Relaxed structures: NbWAl10

Biaxial strain was applied to NbWAl10 in the (0001) plane. Positive strain is tensile. The atoms and the rest of the lattice relaxed, so that the only stress is the imposed one.

NbWAl10 (P312), +1% biaxial strain in the (0001) plane, relaxed in r2SCAN (VASP):
{"group": "P312", "cell": {"a": 4.955, "c": 8.878}, "sites": [["Al", "1a", 0, 0, 0], ["Al", "1c", "1/3", "2/3", 0], ["Al", "1d", "1/3", "2/3", 0.5], ["Al", "1f", "2/3", "1/3", 0.5], ["Al", "6l", 0.3396, 0.005, 0.2485], ["Nb", "1b", 0, 0, 0.5], ["W", "1e", "2/3", "1/3", 0]]}

NbWAl10 (P312), +1% biaxial strain in the (0001) plane, relaxed in PBE (GPAW):
{"group": "P312", "cell": {"a": 5.003, "c": 8.941}, "sites": [["Al", "1a", 0, 0, 0], ["Al", "1c", "1/3", "2/3", 0], ["Al", "1d", "1/3", "2/3", 0.5], ["Al", "1f", "2/3", "1/3", 0.5], ["Al", "6l", 0.3388, 0.0063, 0.2485], ["Nb", "1b", 0, 0, 0.5], ["W", "1e", "2/3", "1/3", 0]]}

NbWAl10 (P312), +2% biaxial strain in the (0001) plane, relaxed in r2SCAN (VASP):
{"group": "P312", "cell": {"a": 5.004, "c": 8.834}, "sites": [["Al", "1a", 0, 0, 0], ["Al", "1c", "1/3", "2/3", 0], ["Al", "1d", "1/3", "2/3", 0.5], ["Al", "1f", "2/3", "1/3", 0.5], ["Al", "6l", 0.34, 0.0064, 0.2484], ["Nb", "1b", 0, 0, 0.5], ["W", "1e", "2/3", "1/3", 0]]}

NbWAl10 (P312), +2% biaxial strain in the (0001) plane, relaxed in PBE (GPAW):
{"group": "P312", "cell": {"a": 5.053, "c": 8.894}, "sites": [["Al", "1a", 0, 0, 0], ["Al", "1c", "1/3", "2/3", 0], ["Al", "1d", "1/3", "2/3", 0.5], ["Al", "1f", "2/3", "1/3", 0.5], ["Al", "6l", 0.3391, 0.0078, 0.2485], ["Nb", "1b", 0, 0, 0.5], ["W", "1e", "2/3", "1/3", 0]]}

NbWAl10 (P312), +3% biaxial strain in the (0001) plane, relaxed in r2SCAN (VASP):
{"group": "P312", "cell": {"a": 5.054, "c": 8.788}, "sites": [["Al", "1a", 0, 0, 0], ["Al", "1c", "1/3", "2/3", 0], ["Al", "1d", "1/3", "2/3", 0.5], ["Al", "1f", "2/3", "1/3", 0.5], ["Al", "6l", 0.3405, 0.0079, 0.2484], ["Nb", "1b", 0, 0, 0.5], ["W", "1e", "2/3", "1/3", 0]]}

NbWAl10 (P312), +3% biaxial strain in the (0001) plane, relaxed in PBE (GPAW):
{"group": "P312", "cell": {"a": 5.102, "c": 8.845}, "sites": [["Al", "1a", 0, 0, 0], ["Al", "1c", "1/3", "2/3", 0], ["Al", "1d", "1/3", "2/3", 0.5], ["Al", "1f", "2/3", "1/3", 0.5], ["Al", "6l", 0.3395, 0.0095, 0.2484], ["Nb", "1b", 0, 0, 0.5], ["W", "1e", "2/3", "1/3", 0]]}

NbWAl10 (P312), +3% biaxial strain in the (0001) plane, other dimensions held, relaxed in r2SCAN (VASP):
{"group": "P312", "cell": {"a": 5.054, "c": 8.919}, "sites": [["Al", "1a", 0, 0, 0], ["Al", "1c", "1/3", "2/3", 0], ["Al", "1d", "1/3", "2/3", 0.5], ["Al", "1f", "2/3", "1/3", 0.5], ["Al", "6l", 0.3402, 0.0078, 0.2482], ["Nb", "1b", 0, 0, 0.5], ["W", "1e", "2/3", "1/3", 0]]}

NbWAl10 (P312), +3% biaxial strain in the (0001) plane, other dimensions held, relaxed in PBE (GPAW):
{"group": "P312", "cell": {"a": 5.102, "c": 8.987}, "sites": [["Al", "1a", 0, 0, 0], ["Al", "1c", "1/3", "2/3", 0], ["Al", "1d", "1/3", "2/3", 0.5], ["Al", "1f", "2/3", "1/3", 0.5], ["Al", "6l", 0.3392, 0.0093, 0.2482], ["Nb", "1b", 0, 0, 0.5], ["W", "1e", "2/3", "1/3", 0]]}
